Relaxed structures: GaAl3N4

Films of GaAl3N4 with (100) faces were cut to different thicknesses. Each has the bulk's composition, and bare surfaces. Indices refer to the conventional cell of the ordered crystal (Pmn21). On the hexagonal axes of the simpler crystal in which Al and Ga aren't told apart, (100) is of the type {11-20}. The in-plane lattice was held at the bulk's, and all atoms relaxed.

The (100) surface of GaAl3N4 (Pmn21), 4.7 Å film, relaxed in PBEsol (VASP):
24
Lattice="10.8398 0 0 0 5.04 0 0 0 16.1298" pbc="T T F"
N 4.959 4.431 6.442
N 3.083 1.862 6.499
N 8.586 1.856 6.517
N 10.412 4.376 6.516
Ga 4.775 2.614 6.635
Al 3.3 0.084 6.665
Al 8.768 0.075 6.67
Al 10.228 2.593 6.673
N 0.445 1.873 8.065
N 5.897 1.91 8.065
Al 2.224 2.484 8.065
Al 7.69 2.473 8.065
N 2.261 4.397 8.065
N 7.72 4.384 8.065
Al 0.465 4.993 8.065
Ga 5.889 5.007 8.065
Al 3.3 0.084 9.465
Al 8.768 0.075 9.46
Ga 4.775 2.614 9.495
Al 10.228 2.593 9.457
N 3.083 1.862 9.631
N 8.586 1.856 9.613
N 10.412 4.376 9.614
N 4.959 4.431 9.688

The (100) surface of GaAl3N4 (Pmn21), 6.3 Å film, relaxed in PBEsol (VASP):
32
Lattice="10.8398 0 0 0 5.04 0 0 0 17.6947" pbc="T T F"
N 4.944 4.429 6.44
N 3.096 1.859 6.527
N 8.616 1.857 6.513
N 10.417 4.377 6.524
Al 3.304 0.09 6.73
Al 8.789 0.085 6.701
Ga 4.774 2.62 6.681
Al 10.242 2.603 6.718
Al 2.225 2.499 8.031
Al 7.689 2.497 7.981
N 7.731 4.396 8.043
Al 0.478 5.013 8.012
Ga 5.902 5.026 7.979
N 0.446 1.883 8.077
N 5.905 1.923 8.051
N 2.264 4.404 8.085
N 8.576 1.884 9.61
N 4.935 4.443 9.644
N 10.394 4.403 9.618
N 3.109 1.876 9.651
Ga 4.938 2.506 9.716
Al 10.362 2.493 9.683
Al 3.15 5.017 9.714
Al 8.615 5.019 9.664
Al 0.598 0.083 10.977
Ga 6.066 0.1 11.014
Al 2.051 2.605 10.994
Al 7.536 2.61 10.965
N 0.422 1.857 11.171
N 2.223 4.377 11.181
N 7.744 4.379 11.167
N 5.896 1.909 11.255

The (100) surface of GaAl3N4 (Pmn21), 7.8 Å film, relaxed in PBEsol (VASP):
40
Lattice="10.8398 0 0 0 5.04 0 0 0 19.2596" pbc="T T F"
N 4.943 4.435 6.431
N 3.091 1.864 6.514
N 8.607 1.859 6.529
N 10.407 4.379 6.531
Al 3.298 0.093 6.702
Al 8.778 0.086 6.705
Ga 4.772 2.625 6.655
Al 10.234 2.604 6.711
N 5.908 1.925 8.032
Al 2.226 2.501 8.033
Al 7.695 2.495 8.018
Al 0.463 5.013 8.032
Ga 5.889 5.026 7.995
N 0.448 1.884 8.07
N 2.251 4.407 8.063
N 7.72 4.397 8.055
N 3.093 1.898 9.63
N 8.565 1.901 9.63
Ga 4.947 2.516 9.63
Al 10.374 2.501 9.63
N 10.41 4.422 9.63
N 4.942 4.464 9.63
Al 3.142 5.033 9.63
Al 8.601 5.025 9.63
N 0.448 1.884 11.19
N 5.908 1.925 11.228
Al 2.226 2.501 11.227
Al 7.695 2.495 11.242
N 2.251 4.407 11.197
N 7.72 4.397 11.205
Al 0.463 5.013 11.228
Ga 5.889 5.026 11.265
Al 10.234 2.604 12.548
Al 3.298 0.093 12.557
Al 8.778 0.086 12.555
Ga 4.772 2.625 12.605
N 3.091 1.864 12.746
N 8.607 1.859 12.731
N 10.407 4.379 12.729
N 4.943 4.435 12.829
